Monoclinic Hf3Ti3Mo2N4 from first principles

Hf3Ti3Mo2N4 was derived from Ti3MoN2 (Imm2; itself made from Ti2N by substitution) by replacing 50% of the Ti by Hf in an ordered pattern.

The geometry is from r2SCAN (VASP, 520 eV cutoff) under symmetry constraints. Single-point runs followed with rev-vdW-DF2 (VASP). Values from the machine-learned potential PET-OMAD-S follow a separate relaxation.

Computing times, on virtual CPUs of a shared Intel Xeon server
Method | k-points | One run
r2SCAN (VASP) | 7×7×6 | not given
r2SCAN (GPAW) | 7×7×6 | 18 min on 8 CPUs
rev-vdW-DF2 (VASP) | 7×7×6 | not given
rSCAN (VASP) | 7×7×6 | not given
PET-OMAD-S | n/a | under 1 s on 1 CPU
One run is the wall time to compute the 12-atom cell from scratch, at fixed geometry with those k-points, plus any analysis of its bands, orbitals and charges, which differs between methods.

The density of states is a broadened average over interpolated bands, and can be 20% or more from the value at the Fermi level itself.

Formation energy (eV/atom): r2SCAN gives −1.164, PET-OMAD-S gives −1.182
Volume per atom (Å³): r2SCAN gives 13.65, PET-OMAD-S gives 13.28
Bulk modulus (GPa): PET-OMAD-S gives 186
Density of states within 0.4 eV of E_F (states/eV per atom): r2SCAN gives 0.54, rev-vdW-DF2 gives 0.59

It has no band gap in r2SCAN, and the states at the Fermi level are mainly Ti d and Mo d.

At 0 K, PET-OMAD-S finds no imaginary vibration in a supercell of 48 atoms. Its r2SCAN energy of mixing from Ti3MoN2 and Hf3MoN2 in the Imm2 structure is +8 meV/atom.

The crystal is monoclinic (C2). Its primitive cell in POSCAR format:
Hf3Ti3Mo2N4
1.0
-2.1723 2.0822 -4.487
2.1723 -2.0822 -4.487
-4.3818 -4.2028 0
N Ti Hf Mo
4 3 3 2
Direct
0.5196 0.9918 0.7447
0.9918 0.5196 0.2553
0.9924 0.9924 0
0.4906 0.4906 0.5
0.7625 0.7625 0
0.2602 0.2602 0.5
0.7196 0.7196 0.5
0.7685 0.2086 0.7242
0.2086 0.7685 0.2758
0.2419 0.2419 0
0.2897 0.7546 0.7633
0.7546 0.2897 0.2367